Relaxed structures: SrPbMo2O8

A uniaxial stress strained SrPbMo2O8 along [001]. Positive strain is tensile. The atoms and the rest of the lattice relaxed, so that the only stress is the imposed one.

SrPbMo2O8 (I-4), relaxed in OFR2 (VASP):
{"group": "I-4", "cell": {"a": 5.409, "c": 11.943}, "sites": [["Mo", "2b", 0, 0, 0.5], ["Mo", "2c", 0, 0.5, 0.25], ["O", "8g", 0.1394, 0.736, 0.1671], ["O", "8g", 0.1429, 0.2355, 0.5819], ["Pb", "2d", 0, 0.5, 0.75], ["Sr", "2a", 0, 0, 0]]}

SrPbMo2O8 (I-4), -1.6% uniaxial strain along [001], relaxed in HSE06 (VASP):
{"group": "I-4", "cell": {"a": 5.474, "c": 11.91}, "sites": [["Mo", "2b", 0, 0, 0.5], ["Mo", "2c", 0, 0.5, 0.25], ["O", "8g", 0.1333, 0.733, 0.168], ["O", "8g", 0.1369, 0.2326, 0.5809], ["Pb", "2d", 0, 0.5, 0.75], ["Sr", "2a", 0, 0, 0]]}

SrPbMo2O8 (I-4), -1.6% uniaxial strain along [001], relaxed in PBEsol (VASP):
{"group": "I-4", "cell": {"a": 5.436, "c": 11.743}, "sites": [["Mo", "2b", 0, 0, 0.5], ["Mo", "2c", 0, 0.5, 0.25], ["O", "8g", 0.1404, 0.7336, 0.1661], ["O", "8g", 0.1441, 0.233, 0.5828], ["Pb", "2d", 0, 0.5, 0.75], ["Sr", "2a", 0, 0, 0]]}

SrPbMo2O8 (I-4), -1.6% uniaxial strain along [001], relaxed in r2SCAN (VASP):
{"group": "I-4", "cell": {"a": 5.466, "c": 11.827}, "sites": [["Mo", "2b", 0, 0, 0.5], ["Mo", "2c", 0, 0.5, 0.25], ["O", "8g", 0.1385, 0.733, 0.1668], ["O", "8g", 0.142, 0.2326, 0.5822], ["Pb", "2d", 0, 0.5, 0.75], ["Sr", "2a", 0, 0, 0]]}

SrPbMo2O8 (I-4), -1.6% uniaxial strain along [001], relaxed in OFR2 (VASP):
{"group": "I-4", "cell": {"a": 5.434, "c": 11.751}, "sites": [["Mo", "2b", 0, 0, 0.5], ["Mo", "2c", 0, 0.5, 0.25], ["O", "8g", 0.1411, 0.734, 0.166], ["O", "8g", 0.1447, 0.2335, 0.5829], ["Pb", "2d", 0, 0.5, 0.75], ["Sr", "2a", 0, 0, 0]]}

SrPbMo2O8 (I-4), -0.8% uniaxial strain along [001], relaxed in HSE06 (VASP):
{"group": "I-4", "cell": {"a": 5.462, "c": 12.007}, "sites": [["Mo", "2b", 0, 0, 0.5], ["Mo", "2c", 0, 0.5, 0.25], ["O", "8g", 0.1329, 0.7338, 0.1686], ["O", "8g", 0.1365, 0.2334, 0.5803], ["Pb", "2d", 0, 0.5, 0.75], ["Sr", "2a", 0, 0, 0]]}

SrPbMo2O8 (I-4), -0.8% uniaxial strain along [001], relaxed in PBEsol (VASP):
{"group": "I-4", "cell": {"a": 5.423, "c": 11.838}, "sites": [["Mo", "2b", 0, 0, 0.5], ["Mo", "2c", 0, 0.5, 0.25], ["O", "8g", 0.1396, 0.7345, 0.1667], ["O", "8g", 0.1432, 0.234, 0.5823], ["Pb", "2d", 0, 0.5, 0.75], ["Sr", "2a", 0, 0, 0]]}

SrPbMo2O8 (I-4), -0.8% uniaxial strain along [001], relaxed in r2SCAN (VASP):
{"group": "I-4", "cell": {"a": 5.453, "c": 11.923}, "sites": [["Mo", "2b", 0, 0, 0.5], ["Mo", "2c", 0, 0.5, 0.25], ["O", "8g", 0.1378, 0.734, 0.1673], ["O", "8g", 0.1413, 0.2335, 0.5816], ["Pb", "2d", 0, 0.5, 0.75], ["Sr", "2a", 0, 0, 0]]}

SrPbMo2O8 (I-4), -0.8% uniaxial strain along [001], relaxed in OFR2 (VASP):
{"group": "I-4", "cell": {"a": 5.421, "c": 11.847}, "sites": [["Mo", "2b", 0, 0, 0.5], ["Mo", "2c", 0, 0.5, 0.25], ["O", "8g", 0.1402, 0.735, 0.1666], ["O", "8g", 0.1438, 0.2345, 0.5824], ["Pb", "2d", 0, 0.5, 0.75], ["Sr", "2a", 0, 0, 0]]}

SrPbMo2O8 (I-4), +0.8% uniaxial strain along [001], relaxed in HSE06 (VASP):
{"group": "I-4", "cell": {"a": 5.438, "c": 12.201}, "sites": [["Mo", "2b", 0, 0, 0.5], ["Mo", "2c", 0, 0.5, 0.25], ["O", "8g", 0.1321, 0.7353, 0.1697], ["O", "8g", 0.1356, 0.2349, 0.5792], ["Pb", "2d", 0, 0.5, 0.75], ["Sr", "2a", 0, 0, 0]]}

SrPbMo2O8 (I-4), +0.8% uniaxial strain along [001], relaxed in PBEsol (VASP):
{"group": "I-4", "cell": {"a": 5.4, "c": 12.029}, "sites": [["Mo", "2b", 0, 0, 0.5], ["Mo", "2c", 0, 0.5, 0.25], ["O", "8g", 0.1382, 0.7364, 0.1677], ["O", "8g", 0.1417, 0.2359, 0.5812], ["Pb", "2d", 0, 0.5, 0.75], ["Sr", "2a", 0, 0, 0]]}

SrPbMo2O8 (I-4), +0.8% uniaxial strain along [001], relaxed in r2SCAN (VASP):
{"group": "I-4", "cell": {"a": 5.429, "c": 12.115}, "sites": [["Mo", "2b", 0, 0, 0.5], ["Mo", "2c", 0, 0.5, 0.25], ["O", "8g", 0.1364, 0.7357, 0.1683], ["O", "8g", 0.1399, 0.2353, 0.5806], ["Pb", "2d", 0, 0.5, 0.75], ["Sr", "2a", 0, 0, 0]]}

SrPbMo2O8 (I-4), +0.8% uniaxial strain along [001], relaxed in OFR2 (VASP):
{"group": "I-4", "cell": {"a": 5.397, "c": 12.038}, "sites": [["Mo", "2b", 0, 0, 0.5], ["Mo", "2c", 0, 0.5, 0.25], ["O", "8g", 0.1386, 0.7369, 0.1676], ["O", "8g", 0.1421, 0.2364, 0.5813], ["Pb", "2d", 0, 0.5, 0.75], ["Sr", "2a", 0, 0, 0]]}

SrPbMo2O8 (I-4), +1.6% uniaxial strain along [001], relaxed in HSE06 (VASP):
{"group": "I-4", "cell": {"a": 5.426, "c": 12.298}, "sites": [["Mo", "2b", 0, 0, 0.5], ["Mo", "2c", 0, 0.5, 0.25], ["O", "8g", 0.1318, 0.736, 0.1702], ["O", "8g", 0.1353, 0.2357, 0.5787], ["Pb", "2d", 0, 0.5, 0.75], ["Sr", "2a", 0, 0, 0]]}

SrPbMo2O8 (I-4), +1.6% uniaxial strain along [001], relaxed in PBEsol (VASP):
{"group": "I-4", "cell": {"a": 5.388, "c": 12.124}, "sites": [["Mo", "2b", 0, 0, 0.5], ["Mo", "2c", 0, 0.5, 0.25], ["O", "8g", 0.1375, 0.7373, 0.1683], ["O", "8g", 0.141, 0.2368, 0.5807], ["Pb", "2d", 0, 0.5, 0.75], ["Sr", "2a", 0, 0, 0]]}

SrPbMo2O8 (I-4), +1.6% uniaxial strain along [001], relaxed in r2SCAN (VASP):
{"group": "I-4", "cell": {"a": 5.418, "c": 12.211}, "sites": [["Mo", "2b", 0, 0, 0.5], ["Mo", "2c", 0, 0.5, 0.25], ["O", "8g", 0.1358, 0.7365, 0.1688], ["O", "8g", 0.1392, 0.2362, 0.58], ["Pb", "2d", 0, 0.5, 0.75], ["Sr", "2a", 0, 0, 0]]}

SrPbMo2O8 (I-4), +1.6% uniaxial strain along [001], relaxed in OFR2 (VASP):
{"group": "I-4", "cell": {"a": 5.386, "c": 12.133}, "sites": [["Mo", "2b", 0, 0, 0.5], ["Mo", "2c", 0, 0.5, 0.25], ["O", "8g", 0.1378, 0.7378, 0.1681], ["O", "8g", 0.1412, 0.2374, 0.5808], ["Pb", "2d", 0, 0.5, 0.75], ["Sr", "2a", 0, 0, 0]]}

SrPbMo2O8 (I-4), +1.6% uniaxial strain along [001], other dimensions held, relaxed in HSE06 (VASP):
{"group": "I-4", "cell": {"a": 5.45, "c": 12.298}, "sites": [["Mo", "2b", 0, 0, 0.5], ["Mo", "2c", 0, 0.5, 0.25], ["O", "8g", 0.1309, 0.7354, 0.1703], ["O", "8g", 0.1343, 0.2351, 0.5786], ["Pb", "2d", 0, 0.5, 0.75], ["Sr", "2a", 0, 0, 0]]}

SrPbMo2O8 (I-4), +1.6% uniaxial strain along [001], other dimensions held, relaxed in PBEsol (VASP):
{"group": "I-4", "cell": {"a": 5.411, "c": 12.124}, "sites": [["Mo", "2b", 0, 0, 0.5], ["Mo", "2c", 0, 0.5, 0.25], ["O", "8g", 0.1366, 0.7367, 0.1683], ["O", "8g", 0.1401, 0.2363, 0.5806], ["Pb", "2d", 0, 0.5, 0.75], ["Sr", "2a", 0, 0, 0]]}

SrPbMo2O8 (I-4), +1.6% uniaxial strain along [001], other dimensions held, relaxed in r2SCAN (VASP):
{"group": "I-4", "cell": {"a": 5.441, "c": 12.211}, "sites": [["Mo", "2b", 0, 0, 0.5], ["Mo", "2c", 0, 0.5, 0.25], ["O", "8g", 0.1349, 0.736, 0.1689], ["O", "8g", 0.1383, 0.2357, 0.58], ["Pb", "2d", 0, 0.5, 0.75], ["Sr", "2a", 0, 0, 0]]}

SrPbMo2O8 (I-4), +1.6% uniaxial strain along [001], other dimensions held, relaxed in OFR2 (VASP):
{"group": "I-4", "cell": {"a": 5.409, "c": 12.133}, "sites": [["Mo", "2b", 0, 0, 0.5], ["Mo", "2c", 0, 0.5, 0.25], ["O", "8g", 0.1369, 0.7373, 0.1682], ["O", "8g", 0.1403, 0.237, 0.5807], ["Pb", "2d", 0, 0.5, 0.75], ["Sr", "2a", 0, 0, 0]]}
